Crystal record: DyCuPb (F-43m)

This crystal was built from DyAuPb (F-43m) by replacing Au by Cu.

We optimised the atoms and lattice with plane-wave PBEsol in our DFT code, keeping the symmetry. We then ran the hybrid HSE06 (our DFT code) on the result. For comparison we relaxed it with the machine-learned potential MACE-MPA-0.

Computing times, on virtual CPUs of a shared AMD EPYC server
Method | k-points | One run
PBEsol (our DFT code) | 9×9×9 | 61 s on 1 CPU
r2SCAN (VASP) | 9×9×9 | not given
MS-B86bl (VASP) | 9×9×9 | not given
HSE06 (our DFT code) | 7×7×7 | 5.9 min on 4 CPUs
MACE-MPA-0 | n/a | under 1 s on 1 CPU
One run is the wall time to compute the 3-atom cell from scratch, at fixed geometry with those k-points, plus any analysis of its bands, orbitals and charges, which differs between methods.

PBEsol: Without U the 4f levels lie too near the Fermi level. HSE06: An open 4f shell can settle in one of several states, which need not be the lowest. HSE06 tends to make a metal's bands too wide and its moments too large, so a GGA is often nearer to measurement. The spins were started parallel, and another order may lie lower.

The crystal is cubic (F-43m). Its primitive cell in extended XYZ format, in Å:
3
Lattice="0 3.2487 3.2487 3.2487 0 3.2487 3.2487 3.2487 0" pbc="T T T"
Dy 0 0 0
Cu 4.873 4.873 4.873
Pb 3.249 3.249 3.249

At 0 K, PBEsol finds no imaginary vibration at the zone centre.

Formation energy (eV/atom): PBEsol gives −0.391, MACE-MPA-0 gives −0.417
Spin moment per atom (μB): PBEsol gives 1.62, HSE06 gives 1.67
Volume per atom (Å³): PBEsol gives 22.86, MACE-MPA-0 gives 23.64
Bulk modulus (GPa): PBEsol gives 66, MACE-MPA-0 gives 72

It has no band gap in PBEsol, and the states at the Fermi level are mainly Dy f. It has none in HSE06 either. OFR2 in the program VASP has no result, as it failed a test of convergence.

A sample of this composition has been made, with a cell that fits P63mc (quoted by Damar et al., 2019).